Rb2ZnCoCl6 (P-3m1)

Rb2ZnCoCl6 was modelled from RbNiCl3 (P63/mmc) by replacing 50% of the Ni by Zn in an ordered pattern, then replacing Ni by Co.

Method
Structure relaxed by r2SCAN in the program VASP. Relaxed separately: PBEsol (VASP) and the machine-learned potential SevenNet-l3i5.

Computing times, on virtual CPUs of a shared Intel Xeon server
Method | k-points | One run
r2SCAN (VASP) | 5×5×5 | 4 min on 8 CPUs
PBEsol (VASP) | 5×5×5 | 2.5 min on 2 CPUs
HSE06 (VASP) | 3×3×3 | 7.2 min on 16 CPUs
SevenNet-l3i5 | n/a | under 1 s on 1 CPU
One run is the wall time to compute the 10-atom cell from scratch, at fixed geometry with those k-points, plus any analysis of its bands, orbitals and charges, which differs between methods.

r2SCAN often misses the gap of magnetic compounds like this one. The density of states is a broadened average over interpolated bands, and can be 20% or more from the value at the Fermi level itself. The spins were started parallel, and another order may lie lower.

Structure
The crystal is trigonal, P-3m1 (No. 164), with a = 7.023 Å, c = 5.954 Å. Its sites are Cl 6i (0.1594, 0.3188, 0.247); Zn 1b (0, 0, 1/2); Co 1a (0, 0, 0); Rb 2d (2/3, 1/3, 0.248).

Properties
Formation energy (eV/atom): r2SCAN gives −1.600, PBEsol gives −1.337, SevenNet-l3i5 gives −1.353
Spin moment per atom (μB): r2SCAN gives 0.30, PBEsol gives 0.30
Volume per atom (Å³): r2SCAN gives 25.43, PBEsol gives 24.59, SevenNet-l3i5 gives 26.59
Density of states at E_F (states/eV per atom): r2SCAN gives 0.54, PBEsol gives 0.69

It has no band gap in r2SCAN, and the states at the Fermi level are mainly Co d.

Stability
At 0 K, SevenNet-l3i5 finds almost no stiffness against one strain.